Computed properties of Nb4V2C3N3 (C2/m)

The starting structure is that of NbN (Fm-3m), with 1/3 of the Nb replaced by V and 1/2 of the N replaced by C in one ordered arrangement.

Method
The geometry is from PBEsol (Quantum ESPRESSO, 40 Ry cutoff) under symmetry constraints. Values from the machine-learned potential PET-OMat-S follow a separate relaxation.

Computing times, on virtual CPUs of a shared server
Method | k-points | One run
PBEsol (Quantum ESPRESSO) | 12×12×4 | 3.2 min on 16 CPUs
PET-OMat-S | n/a | under 1 s on 1 CPU
One run is the wall time to compute the 12-atom cell from scratch, at fixed geometry with those k-points, plus any analysis of its bands, orbitals and charges, which differs between methods.

The density of states is a broadened average over interpolated bands, and can be 20% or more from the value at the Fermi level itself. The formation energy's elemental references include diamond-cubic C.

Structure
The crystal is monoclinic (C2/m). Its primitive cell in POSCAR format:
Nb4V2C3N3
1.0
5.0615 -1.5373 -0.021
5.0615 1.5373 -0.021
-3.7134 0 7.8231
C N V Nb
3 3 2 4
Direct
0 0 0
0.339 0.339 0.1743
0.661 0.661 0.8257
0.6836 0.6836 0.3487
0 0 0.5
0.3164 0.3164 0.6513
0.3452 0.3452 0.4123
0.6548 0.6548 0.5877
0.0044 0.0044 0.2593
0.9956 0.9956 0.7407
0.3295 0.3295 0.9164
0.6705 0.6705 0.0836

Properties
Property | PBEsol | PET-OMat-S
Formation energy (eV/atom) | −0.879 | −0.720
Volume per atom (Å³) | 10.13 | 10.56
Bulk modulus (GPa) | n/a | 269
Density of states within 0.4 eV of E_F (states/eV per atom) | 0.52 | n/a

It has no band gap in PBEsol, and the states at the Fermi level are mainly V d and Nb d.

Stability
At 0 K, PET-OMat-S finds it unstable, with imaginary vibration in a supercell of 48 atoms (down to 78i cm⁻¹).